Tetragonal Nb4TaC5 from first principles

This crystal was modelled from Hf4TaC5 (I4/m) by replacing Hf by Nb.

How was it computed?
The geometry is from r2SCAN (our DFT code, 500 eV cutoff) under symmetry constraints. Single-point runs followed with the hybrid HISS (our DFT code). Values from PBEsol (our DFT code) and the machine-learned potential PET-OMat-S follow a separate relaxation.

Computing times, on virtual CPUs of a shared Intel Xeon server
Method | k-points | One run
r2SCAN (our DFT code) | 9×9×9 | 82 s on 1 CPU
r2SCAN (GPAW) | 9×9×9 | not given
PBEsol (our DFT code) | 9×9×9 | 55 s on 1 CPU
MS0 (VASP) | 9×9×9 | not given
r2SCAN+SOC (our DFT code) | 9×9×9 | 1.8 min on 2 CPUs
HISS (our DFT code) | 9×9×9 | 61 s on 12 CPUs
HSE06 (our DFT code) | 9×9×9 | 54 s on 12 CPUs
PET-OMat-S | n/a | under 1 s on 1 CPU
PBEsol+DMFT (w2dynamics) | 8×8×8 | not given
One run is the wall time to compute the 10-atom cell from scratch, at fixed geometry with those k-points, plus any analysis of its bands, orbitals and charges, which differs between methods. DMFT's k-points and times are for primitive cells, which can have fewer atoms, and one run covers its bands and all the iterations of its loop.

The formation energy's elemental references include diamond-cubic C. HISS tends to make a metal's bands too wide and its moments too large, so a GGA is often nearer to measurement. HISS is a doubly range-separated hybrid on PBE, with exact exchange only at middle range. The density of states is a broadened average over interpolated bands, and can be 20% or more from the value at the Fermi level itself.

Where are the atoms?
The crystal is tetragonal (I4/m). Its primitive cell in extended XYZ format, in Å:
10
Lattice="-3.5407 3.5407 2.2386 3.5407 -3.5407 2.2386 3.5407 3.5407 -2.2386" pbc="T T T"
C 0 0 2.239
C 4.972 0.701 0
C -1.432 2.84 2.239
C 0.701 2.109 0
C 2.84 1.432 2.239
Nb 2.84 1.416 0
Nb 0.7 2.124 2.239
Nb 1.416 4.241 0
Nb 2.124 -0.7 2.239
Ta 0 0 0

What does the calculation predict?
Formation energy (eV/atom): r2SCAN gives −0.704, PBEsol gives −0.645, PET-OMat-S gives −0.548
Volume per atom (Å³): r2SCAN gives 11.23, PBEsol gives 11.00, PET-OMat-S gives 11.39
Bulk modulus (GPa): PET-OMat-S gives 291
Density of states at E_F (states/eV per atom): r2SCAN gives 0.35, PBEsol gives 0.36, HISS gives 0.28
Highest phonon at Γ (cm⁻¹): PBEsol gives 628, PET-OMat-S gives 590

It has no band gap in r2SCAN, and the states at the Fermi level are mainly Nb d. It has none in HISS or HSE06 either. Dynamical mean-field theory (PBEsol+DMFT in w2dynamics; U = 3 eV and J = 0.48 eV on Nb d) describes the paramagnet at 600 K. Such results depend on U and J. The paramagnet is a Fermi liquid. It has a mass enhancement of 1.0 and no large unscreened d moment.

What is known of its stability?
At 0 K, PBEsol finds no imaginary vibration at the zone centre.